Relaxed structures: In6AlBN2P6

A uniaxial stress strained In6AlBN2P6 along [010]. Positive strain is tensile. Indices refer to the conventional cell of the ordered crystal (Imm2). The atoms and the rest of the lattice relaxed, so that the only stress is the imposed one.

In6AlBN2P6 (Imm2), +0.75% uniaxial strain along [010], relaxed in PBE:
{"group": "Imm2", "cell": {"a": 7.725, "b": 7.868, "c": 11.018}, "sites": [["Al", "2b", 0, 0.5, 0.9981], ["B", "2a", 0, 0, 0.4978], ["In", "2a", 0, 0, 0.0208], ["In", "2b", 0, 0.5, 0.5188], ["In", "8e", 0.2484, 0.2296, 0.2388], ["N", "4c", 0.2498, 0.5, 0.6249], ["P", "4c", 0.2255, 0, 0.6036], ["P", "4d", 0, 0.2141, 0.3942], ["P", "4d", 0, 0.2568, 0.8819]]}

In6AlBN2P6 (Imm2), +1.5% uniaxial strain along [010], relaxed in PBE:
{"group": "Imm2", "cell": {"a": 7.725, "b": 7.926, "c": 10.971}, "sites": [["Al", "2b", 0, 0.5, 0.0015], ["B", "2a", 0, 0, 0.5018], ["In", "2a", 0, 0, 0.9801], ["In", "2b", 0, 0.5, 0.4819], ["In", "8e", 0.2485, 0.2289, 0.7616], ["N", "4c", 0.2498, 0.5, 0.3755], ["P", "4c", 0.2254, 0, 0.3955], ["P", "4d", 0, 0.2134, 0.6055], ["P", "4d", 0, 0.2576, 0.1177]]}

In6AlBN2P6 (Imm2), +2.25% uniaxial strain along [010], relaxed in PBE:
{"group": "Imm2", "cell": {"a": 7.725, "b": 7.985, "c": 10.924}, "sites": [["Al", "2b", 0, 0.5, 0.9989], ["B", "2a", 0, 0, 0.4987], ["In", "2a", 0, 0, 0.019], ["In", "2b", 0, 0.5, 0.5175], ["In", "8e", 0.2485, 0.2283, 0.2381], ["N", "4c", 0.2498, 0.5, 0.6241], ["P", "4c", 0.2253, 0, 0.6053], ["P", "4d", 0, 0.2127, 0.3947], ["P", "4d", 0, 0.2583, 0.8828]]}

In6AlBN2P6 (Imm2), +2.25% uniaxial strain along [010], other dimensions held, relaxed in PBE:
{"group": "Imm2", "cell": {"a": 7.725, "b": 7.985, "c": 11.064}, "sites": [["Al", "2b", 0, 0.5, 0.9979], ["B", "2a", 0, 0, 0.4982], ["In", "2a", 0, 0, 0.0194], ["In", "2b", 0, 0.5, 0.5181], ["In", "8e", 0.2486, 0.2285, 0.2383], ["N", "4c", 0.2499, 0.5, 0.6248], ["P", "4c", 0.2256, 0, 0.6047], ["P", "4d", 0, 0.2129, 0.3947], ["P", "4d", 0, 0.2578, 0.8825]]}
